Crystal record: TiWCo (P3m1)

TiWCo was derived from TiWMo (P3m1; itself made from W by substitution) by replacing Mo by Co.

Method
The geometry is from PBE (our DFT code, 420 eV cutoff) under symmetry constraints. Values from the machine-learned potential SevenNet-0, r2SCAN (our DFT code) and PBEsol (VASP) follow a separate relaxation.

Computing times, on virtual CPUs of a shared Intel Xeon (Granite Rapids) server
Method | k-points | One run
PBE (our DFT code) | 9×9×12 | 1.9 min on 1 CPU
PBEsol (VASP) | 9×9×12 | not given
r2SCAN (our DFT code) | 9×9×12 | 4.8 min on 2 CPUs
SevenNet-0 | n/a | under 1 s on 1 CPU
One run is the wall time to compute the 3-atom cell from scratch, at fixed geometry with those k-points, plus any analysis of its bands, orbitals and charges, which differs between methods.

The density of states is a broadened average over interpolated bands, and can be 20% or more from the value at the Fermi level itself. Bulk TiWCo was computed with parallel spins. At its relaxed geometry under PBE, the lower of two antiparallel starts ends about 35 meV per magnetic atom higher, and no other order was tried.

Structure
data_TiWCo
_symmetry_space_group_name_H-M 'P3m1'
_symmetry_Int_Tables_number 156
_cell_length_a 4.332
_cell_length_b 4.332
_cell_length_c 2.659
_cell_angle_alpha 90
_cell_angle_beta 90
_cell_angle_gamma 120
loop_
_atom_site_label
_atom_site_fract_x
_atom_site_fract_y
_atom_site_fract_z
Ti1 0 0 0.9777
Co1 0.6667 0.3333 0.6587
W1 0.3333 0.6667 0.3637

Stability
At 0 K, PBE finds no imaginary vibration at the zone centre. In PBE it is unstable against its elements.

Properties
Property | PBE | SevenNet-0 | r2SCAN | PBEsol
Formation energy (eV/atom) | 0.125 | −0.209 | 0.144 | 0.126
Spin moment per atom (μB) | 0.49 | n/a | 0.53 | 0.39
Volume per atom (Å³) | 14.41 | 14.09 | 14.47 | 13.76
Bulk modulus (GPa) | 182 | 226 | n/a | n/a
Density of states at E_F (states/eV per atom) | 1.29 | n/a | 0.84 | 1.33
Shear modulus (GPa) | 50 | 32 | n/a | n/a
Debye temperature from elasticity (K) | 292 | 236 | n/a | n/a
Highest phonon at Γ (cm⁻¹) | 228 | 224 | n/a | n/a

It has no band gap in PBE, and the states at the Fermi level are mainly Ti d, Co d and W d.